Relaxed structures: Mg2SnO4

In Mg2SnO4, every O atom was replaced by S or Se. Each began in the structure of Mg2SnO4, and the atoms and the lattice relaxed within its symmetry.

Mg2SnO4 (Cmc21), unstable to distortion according to a learned potential, relaxed in LDA (SIESTA):
{"group": "Cmc2_1", "cell": {"a": 2.998, "b": 9.891, "c": 9.925}, "sites": [["Mg", "4a", 0, 0.1048, 0.9774], ["Mg", "4a", 0, 0.3634, 0.8333], ["O", "4a", 0, 0.005, 0.7688], ["O", "4a", 0, 0.2725, 0.6407], ["O", "4a", 0, 0.2774, 0.373], ["O", "4a", 0, 0.4687, 0.008], ["Sn", "4a", 0, 0.3677, 0.1833]]}

Mg2SnS4 (Cmc21), relaxed in PBEsol (GPAW):
{"group": "Cmc2_1", "cell": {"a": 3.686, "b": 12.238, "c": 12.349}, "sites": [["Mg", "4a", 0, 0.084, 0.9566], ["Mg", "4a", 0, 0.353, 0.8339], ["S", "4a", 0, 0.0031, 0.2656], ["S", "4a", 0, 0.2687, 0.6452], ["S", "4a", 0, 0.2869, 0.3819], ["S", "4a", 0, 0.4589, 0.0107], ["Sn", "4a", 0, 0.3653, 0.1909]]}

Mg2SnS4 (Cmc21), relaxed in r2SCAN (VASP):
{"group": "Cmc2_1", "cell": {"a": 3.698, "b": 12.313, "c": 12.493}, "sites": [["Mg", "4a", 0, 0.0783, 0.9514], ["Mg", "4a", 0, 0.3481, 0.836], ["S", "4a", 0, 0.0066, 0.264], ["S", "4a", 0, 0.2642, 0.6492], ["S", "4a", 0, 0.2905, 0.3823], ["S", "4a", 0, 0.457, 0.0102], ["Sn", "4a", 0, 0.3681, 0.1916]]}

Mg2SnS4 (Cmc21), relaxed in LDA (SIESTA):
{"group": "Cmc2_1", "cell": {"a": 3.688, "b": 12.183, "c": 12.236}, "sites": [["Mg", "4a", 0, 0.0881, 0.9608], ["Mg", "4a", 0, 0.3561, 0.8325], ["S", "4a", 0, 0.0006, 0.2673], ["S", "4a", 0, 0.2738, 0.642], ["S", "4a", 0, 0.2835, 0.3825], ["S", "4a", 0, 0.4605, 0.0099], ["Sn", "4a", 0, 0.3627, 0.1897]]}

Mg2SnSe4 (Cmc21), relaxed in PBEsol (GPAW):
{"group": "Cmc2_1", "cell": {"a": 3.892, "b": 12.894, "c": 12.967}, "sites": [["Mg", "4a", 0, 0.0775, 0.9511], ["Mg", "4a", 0, 0.3514, 0.8348], ["Se", "4a", 0, 0.0071, 0.2627], ["Se", "4a", 0, 0.27, 0.6455], ["Se", "4a", 0, 0.289, 0.3862], ["Se", "4a", 0, 0.4572, 0.0109], ["Sn", "4a", 0, 0.3637, 0.1934]]}

Mg2SnSe4 (Cmc21), relaxed in r2SCAN (VASP):
{"group": "Cmc2_1", "cell": {"a": 3.903, "b": 12.996, "c": 13.149}, "sites": [["Mg", "4a", 0, 0.0716, 0.9463], ["Mg", "4a", 0, 0.3447, 0.8378], ["Se", "4a", 0, 0.0102, 0.2607], ["Se", "4a", 0, 0.2651, 0.6503], ["Se", "4a", 0, 0.2932, 0.386], ["Se", "4a", 0, 0.4547, 0.0095], ["Sn", "4a", 0, 0.3674, 0.1941]]}

Mg2SnSe4 (Cmc21), relaxed in LDA (SIESTA):
{"group": "Cmc2_1", "cell": {"a": 3.895, "b": 12.87, "c": 12.917}, "sites": [["Mg", "4a", 0, 0.0807, 0.9538], ["Mg", "4a", 0, 0.3537, 0.8338], ["Se", "4a", 0, 0.005, 0.2645], ["Se", "4a", 0, 0.2736, 0.6432], ["Se", "4a", 0, 0.2856, 0.3871], ["Se", "4a", 0, 0.4586, 0.0097], ["Sn", "4a", 0, 0.3625, 0.1924]]}
